Tetragonal TiHfNbC3 from first principles

The starting structure is that of HfC (Fm-3m), with 1/3 of the Hf replaced by Nb and 1/3 of the Hf replaced by Ti in one ordered arrangement.

The geometry is from PBEsol (VASP, 520 eV cutoff) under symmetry constraints. Values from the machine-learned potential SevenNet-0 follow a separate relaxation.

Computing times, on virtual CPUs of a shared server
Method | k-points | One run
PBEsol (VASP) | 13×13×13 | 3.8 min on 1 CPU
r2SCAN (VASP) | 13×13×13 | 5.4 min on 2 CPUs
SevenNet-0 | n/a | under 1 s on 1 CPU
One run is the wall time to compute the 6-atom cell from scratch, at fixed geometry with those k-points, plus any analysis of its bands, orbitals and charges, which differs between methods.

The formation energy's elemental references include diamond-cubic C. The plasma energy is the unscreened one, from the bands' slopes on the Fermi surface, which was sampled on a fine grid of its own, and not on the k-mesh. It is not the plasmon's energy, which is shifted by transitions between bands. Among metals that have been measured, Drude fits to optical data mostly come within 10% of such values for simple and noble metals. They are up to about 40% lower for transition metals and their compounds, and lower still for strongly correlated ones. The mean over directions is a root mean square. Spin-orbit coupling can matter with Hf: in tests on metals with 5d elements, it lowered the plasma energy by 5% typically and 17% at most. The product ρλ of resistivity and mean free path follows from the Fermi surface alone, which was sampled on a fine grid of its own, and not on the k-mesh. It assumes one mean free path λ for all electrons, and gives neither ρ nor λ by itself. The smaller it is, the less resistivity a thin film's or wire's surfaces add. As a guide to real films it is rough: among metals that have been measured, fits to resistivity against thickness match it for some, and are larger for most, at times tenfold. The mean over directions is a harmonic one. Spin-orbit coupling can matter with Hf: in tests on W and Pt, it raised ρλ by 10 to 25%.

data_TiHfNbC3
_symmetry_space_group_name_H-M 'I4mm'
_symmetry_Int_Tables_number 107
_cell_length_a 3.159
_cell_length_b 3.159
_cell_length_c 13.328
_cell_angle_alpha 90
_cell_angle_beta 90
_cell_angle_gamma 90
loop_
_atom_site_label
_atom_site_fract_x
_atom_site_fract_y
_atom_site_fract_z
C1 0 0 0.1638
C2 0 0 0.832
C3 0 0 0.5041
Ti1 0 0 0.6657
Nb1 0 0 0.003
Hf1 0 0 0.3315

Method | Formation energy (eV/atom) | Volume per atom (Å³) | Drude plasma energy (mean over directions), in eV | Resistivity times mean free path, ρλ (mean over directions), in 10⁻¹⁶ Ω m²
PBEsol | −0.856 | 11.08 | 5.06 | 12.7
SevenNet-0 | −0.826 | 11.45 | n/a | n/a

It has no band gap in PBEsol, and the states at the Fermi level are mainly Ti d, Nb d and C p.

At 0 K, SevenNet-0 finds no imaginary vibration in a supercell of 24 atoms.